Relaxed structures: Zr3CN2

One point defect at a time was put into Zr3CN2: N-on-C antisite; Zr vacancy (site 3 of 3); N interstitial. The perfect cell has 36 atoms. Its lattice was held, and the atoms relaxed.

A neutral N-on-C antisite in Zr3CN2 (P-3m1), 36-atom cell, relaxed in PBEsol (Quantum ESPRESSO):
{"group": "P31m", "cell": {"a": 5.631, "c": 15.882}, "sites": [["C", "2b", "1/3", "2/3", 0.1677], ["C", "3c", 0, 0.3334, 0.8325], ["N", "1a", 0, 0, 0.1678], ["N", "1a", 0, 0, 0.6634], ["N", "2b", "1/3", "2/3", 0.6632], ["N", "3c", 0, 0.3343, 0.3356], ["N", "3c", 0, 0.6654, 0.0012], ["N", "3c", 0, 0.6671, 0.4997], ["Zr", "1a", 0, 0, 0.4173], ["Zr", "1a", 0, 0, 0.916], ["Zr", "2b", "1/3", "2/3", 0.4181], ["Zr", "2b", "1/3", "2/3", 0.9153], ["Zr", "3c", 0, 0.3331, 0.5812], ["Zr", "3c", 0, 0.3358, 0.0852], ["Zr", "3c", 0, 0.6647, 0.251], ["Zr", "3c", 0, 0.6669, 0.7492]]}

A neutral Zr vacancy (site 3 of 3) in Zr3CN2 (P-3m1), 36-atom cell, relaxed in PBEsol (Quantum ESPRESSO):
{"group": "P31m", "cell": {"a": 5.631, "c": 15.882}, "sites": [["C", "1a", 0, 0, 0.8318], ["C", "2b", "1/3", "2/3", 0.8313], ["C", "3c", 0, 0.6673, 0.168], ["N", "1a", 0, 0, 0.337], ["N", "2b", "1/3", "2/3", 0.3385], ["N", "3c", 0, 0.3322, 0.9999], ["N", "3c", 0, 0.3495, 0.4966], ["N", "3c", 0, 0.6471, 0.6649], ["Zr", "1a", 0, 0, 0.0846], ["Zr", "2b", "1/3", "2/3", 0.085], ["Zr", "2b", "1/3", "2/3", 0.5841], ["Zr", "3c", 0, 0.3266, 0.7465], ["Zr", "3c", 0, 0.3319, 0.2518], ["Zr", "3c", 0, 0.6658, 0.9143], ["Zr", "3c", 0, 0.6757, 0.4204]]}

A neutral N interstitial in Zr3CN2 (P-3m1), 36-atom cell, relaxed in PBEsol (Quantum ESPRESSO):
{"group": "P31m", "cell": {"a": 5.631, "c": 15.882}, "sites": [["C", "1a", 0, 0, 0.8395], ["C", "2b", "1/3", "2/3", 0.8374], ["C", "3c", 0, 0.6669, 0.1711], ["N", "1a", 0, 0, 0.338], ["N", "1a", 0, 0, 0.7513], ["N", "2b", "1/3", "2/3", 0.3384], ["N", "3c", 0, 0.3295, 0.5011], ["N", "3c", 0, 0.3335, 0.0041], ["N", "3c", 0, 0.6456, 0.6578], ["Zr", "1a", 0, 0, 0.0878], ["Zr", "1a", 0, 0, 0.5886], ["Zr", "2b", "1/3", "2/3", 0.0888], ["Zr", "2b", "1/3", "2/3", 0.5803], ["Zr", "3c", 0, 0.3326, 0.2539], ["Zr", "3c", 0, 0.3589, 0.7509], ["Zr", "3c", 0, 0.6639, 0.9215], ["Zr", "3c", 0, 0.669, 0.4188]]}
